Relaxed structures: InGaAl2Sb4

The amount of Cd in InGaAl2Sb4 was varied, by putting it in place of one In atom in cells of 48 and 32 atoms. In each cell the atoms and the lattice relaxed.

Cd substituting for In in InGaAl2Sb4 (P222), 16.7% Cd, relaxed in PBEsol (VASP):
{"group": "F222", "cell": {"a": 15.626, "b": 15.777, "c": 18.553}, "sites": [["Al", "8e", 0.2499, 0, 0.5], ["Al", "8g", 0, 0, 0.0847], ["Al", "8g", 0, 0, 0.2539], ["Al", "8g", 0, 0, 0.4166], ["Al", "16k", 0.25, 0, 0.8321], ["Cd", "4c", 0.25, 0.25, 0.25], ["Ga", "8f", 0, 0.2499, 0], ["Ga", "16k", 0.0003, 0.2498, 0.3339], ["In", "4d", 0.25, 0.25, 0.75], ["In", "8h", 0.25, 0.25, 0.086], ["In", "8h", 0.25, 0.25, 0.5819], ["Sb", "16k", 0.1207, 0.118, 0.7949], ["Sb", "16k", 0.1213, 0.1176, 0.9619], ["Sb", "16k", 0.1216, 0.118, 0.4611], ["Sb", "16k", 0.1217, 0.1176, 0.1284], ["Sb", "16k", 0.1221, 0.118, 0.6282], ["Sb", "16k", 0.1234, 0.1202, 0.2944]]}

Cd substituting for In in InGaAl2Sb4 (P222), 25% Cd, relaxed in PBEsol (VASP):
{"group": "F222", "cell": {"a": 12.59, "b": 15.495, "c": 15.614}, "sites": [["Al", "4c", 0.25, 0.25, 0.25], ["Al", "4d", 0.25, 0.25, 0.75], ["Al", "8j", 0.0053, 0.25, 0.25], ["Al", "16k", 0.1164, 0.0001, 0.2504], ["Cd", "4a", 0, 0, 0], ["Ga", "16k", 0.1346, 0.25, 0.0001], ["In", "4b", 0, 0, 0.5], ["In", "8e", 0.247, 0, 0], ["Sb", "16k", 0.0664, 0.1288, 0.1282], ["Sb", "16k", 0.0672, 0.1313, 0.6303], ["Sb", "16k", 0.182, 0.1269, 0.8655], ["Sb", "16k", 0.1827, 0.1266, 0.3663]]}
